Relaxed structures: PbHgSSe

In PbHgSSe, one Pb atom in 9 was replaced by Ga or Ag. All runs used one cell of 36 atoms, in which the atoms and the lattice relaxed.

Ga substituting for Pb in PbHgSSe (P3m1), 1 in 9, relaxed in r2SCAN:
{"group": "R3m", "cell": {"a": 12.953, "c": 21.219}, "sites": [["Ga", "3a", 0, 0, 0.0644], ["Hg", "9b", 0.1004, 0.5502, 0.1905], ["Hg", "9b", 0.1103, 0.2206, 0.8599], ["Hg", "9b", 0.1106, 0.5553, 0.863], ["Pb", "3a", 0, 0, 0.3453], ["Pb", "3a", 0, 0, 0.6753], ["Pb", "18c", 0.0028, 0.3295, 0.6766], ["S", "9b", 0.0988, 0.1976, 0.0734], ["S", "9b", 0.109, 0.2179, 0.7399], ["S", "9b", 0.1097, 0.5548, 0.0722], ["Se", "9b", 0.2209, 0.1104, 0.9115], ["Se", "9b", 0.2209, 0.4419, 0.9098], ["Se", "9b", 0.2214, 0.1107, 0.5762]]}

Ga substituting for Pb in PbHgSSe (P3m1), 1 in 9, relaxed in PBEsol:
{"group": "R3m", "cell": {"a": 12.831, "c": 20.902}, "sites": [["Ga", "3a", 0, 0, 0.5539], ["Hg", "9b", 0.0997, 0.5498, 0.6831], ["Hg", "9b", 0.1103, 0.2206, 0.3514], ["Hg", "9b", 0.1108, 0.2216, 0.6872], ["Pb", "3a", 0, 0, 0.1658], ["Pb", "3a", 0, 0, 0.8362], ["Pb", "18c", 0.0018, 0.3291, 0.1673], ["S", "9b", 0.1, 0.1999, 0.5646], ["S", "9b", 0.1087, 0.2174, 0.2314], ["S", "9b", 0.1096, 0.5548, 0.5641], ["Se", "9b", 0.2195, 0.1097, 0.4049], ["Se", "9b", 0.221, 0.442, 0.4027], ["Se", "9b", 0.2219, 0.111, 0.0681]]}

Ga substituting for Pb in PbHgSSe (P3m1), 1 in 9, relaxed in HSE06:
{"group": "R3m", "cell": {"a": 12.978, "c": 21.185}, "sites": [["Ga", "3a", 0, 0, 0.067], ["Hg", "9b", 0.1024, 0.5512, 0.1899], ["Hg", "9b", 0.11, 0.22, 0.8608], ["Hg", "9b", 0.1111, 0.5555, 0.8641], ["Pb", "3a", 0, 0, 0.3454], ["Pb", "3a", 0, 0, 0.6766], ["Pb", "18c", 0.0034, 0.3292, 0.677], ["S", "9b", 0.0987, 0.1973, 0.0742], ["S", "9b", 0.1085, 0.5542, 0.0714], ["S", "9b", 0.1092, 0.2183, 0.7399], ["Se", "9b", 0.2211, 0.4421, 0.9094], ["Se", "9b", 0.2216, 0.1108, 0.5748], ["Se", "9b", 0.2221, 0.4441, 0.5764]]}

Ag substituting for Pb in PbHgSSe (P3m1), 1 in 9, relaxed in r2SCAN:
{"group": "R3m", "cell": {"a": 12.791, "c": 21.488}, "sites": [["Ag", "3a", 0, 0, 0.5495], ["Hg", "9b", 0.1004, 0.5502, 0.6828], ["Hg", "9b", 0.1047, 0.5524, 0.3476], ["Hg", "9b", 0.1109, 0.2218, 0.3511], ["Pb", "3a", 0, 0, 0.1703], ["Pb", "3a", 0, 0, 0.8369], ["Pb", "18c", 0.0014, 0.3342, 0.17], ["S", "9b", 0.1103, 0.2207, 0.2335], ["S", "9b", 0.1106, 0.2212, 0.5649], ["S", "9b", 0.1107, 0.5553, 0.5658], ["Se", "9b", 0.2195, 0.1098, 0.4042], ["Se", "9b", 0.2196, 0.1098, 0.0681], ["Se", "9b", 0.2208, 0.1104, 0.7338]]}

Ag substituting for Pb in PbHgSSe (P3m1), 1 in 9, relaxed in PBEsol:
{"group": "R3m", "cell": {"a": 12.673, "c": 21.156}, "sites": [["Ag", "3a", 0, 0, 0.5483], ["Hg", "9b", 0.0997, 0.5498, 0.6836], ["Hg", "9b", 0.1055, 0.5528, 0.3473], ["Hg", "9b", 0.1108, 0.2215, 0.3511], ["Pb", "3a", 0, 0, 0.1689], ["Pb", "3a", 0, 0, 0.836], ["Pb", "18c", 0.0007, 0.3337, 0.1689], ["S", "9b", 0.1096, 0.2192, 0.564], ["S", "9b", 0.1102, 0.2203, 0.2332], ["S", "9b", 0.1108, 0.5554, 0.566], ["Se", "9b", 0.2186, 0.1093, 0.406], ["Se", "9b", 0.2202, 0.1101, 0.069], ["Se", "9b", 0.2208, 0.1104, 0.7349]]}

Ag substituting for Pb in PbHgSSe (P3m1), 1 in 9, relaxed in HSE06:
{"group": "R3m", "cell": {"a": 12.781, "c": 21.547}, "sites": [["Ag", "3a", 0, 0, 0.0597], ["Hg", "9b", 0.1041, 0.552, 0.1903], ["Hg", "9b", 0.1051, 0.5525, 0.857], ["Hg", "9b", 0.1106, 0.2211, 0.8599], ["Pb", "3a", 0, 0, 0.3448], ["Pb", "3a", 0, 0, 0.6794], ["Pb", "18c", 0.0023, 0.335, 0.6791], ["S", "9b", 0.1094, 0.5547, 0.7409], ["S", "9b", 0.1106, 0.2212, 0.7422], ["S", "9b", 0.1108, 0.5554, 0.0736], ["Se", "9b", 0.2189, 0.1094, 0.5757], ["Se", "9b", 0.2211, 0.1106, 0.242], ["Se", "9b", 0.2222, 0.4443, 0.5768]]}
